TaNb3CN3 (P4mm)

The starting structure is that of NbN (Fm-3m), with 1/4 of the N replaced by C and 1/4 of the Nb replaced by Ta in one ordered arrangement.

How was it computed?
We optimised the atoms and lattice with plane-wave r2SCAN in our DFT code, keeping the symmetry. For comparison we relaxed it with the hybrid HSE06 (our DFT code), PBEsol (our DFT code) and the machine-learned potential PET-OMat-S.

Computing times, on virtual CPUs of a shared AMD EPYC server
Method | k-points | One run
r2SCAN (our DFT code) | 12×12×4 | 59 s on 1 CPU
r2SCAN (VASP) | 12×12×4 | not given
PBEsol (our DFT code) | 12×12×4 | 48 s on 1 CPU
r2SCAN (our DFT code, second run) | 12×12×4 | 36 s on 1 CPU
HSE06 (our DFT code) | 10×10×3 | 1.7 min on 2 CPUs
PET-OMat-S | n/a | under 1 s on 1 CPU
PBEsol+DMFT (w2dynamics) | 16×16×6 | not given
One run is the wall time to compute the 8-atom cell from scratch, at fixed geometry with those k-points, plus any analysis of its bands, orbitals and charges, which differs between methods. DMFT's k-points and times are for primitive cells, which can have fewer atoms, and one run covers its bands and all the iterations of its loop.

The formation energy's elemental references include diamond-cubic C. HSE06 tends to make a metal's bands too wide and its moments too large, so a GGA is often nearer to measurement. The density of states is a broadened average over interpolated bands, and can be 20% or more from the value at the Fermi level itself.

What does the calculation predict?
Property | r2SCAN | HSE06 | PBEsol | PET-OMat-S
Formation energy (eV/atom) | −1.011 | −0.955 | −1.030 | −0.865
Volume per atom (Å³) | 10.86 | 10.66 | 10.64 | 11.11
Bulk modulus (GPa) | n/a | n/a | 330 | 299
Density of states at E_F (states/eV per atom) | 0.39 | 0.32 | 0.40 | n/a
Shear modulus (GPa) | n/a | n/a | 164 | 119
Debye temperature from elasticity (K) | n/a | n/a | 611 | 527
Highest phonon at Γ (cm⁻¹) | n/a | n/a | 627 | 588

It has no band gap in r2SCAN, and the states at the Fermi level are mainly Nb d. It has none in HSE06 either. Dynamical mean-field theory (PBEsol+DMFT in w2dynamics; U = 3.1 eV and J = 0.48 eV on Nb d; a static U of 6 eV on N p) describes the paramagnet at 600 K. Such results depend on U and J, and some true Mott insulators stay metals. The paramagnet is a Fermi liquid. It has a mass enhancement of 1.1 and no large unscreened d moment.

What is known of its stability?
At 0 K, PBEsol finds an imaginary vibration in a supercell of 256 atoms, which may only come from too few k-points.

Where are the atoms?
The crystal is tetragonal (P4mm). Its primitive cell in extended XYZ format, in Å:
8
Lattice="3.0964 0 0 0 3.0964 0 0 0 9.0573" pbc="T T T"
C 0 0 4.602
N 0 0 0.148
N 1.548 1.548 6.699
N 1.548 1.548 2.175
Nb 0 0 6.86
Nb 1.548 1.548 4.467
Nb 1.548 1.548 8.882
Ta 0 0 2.397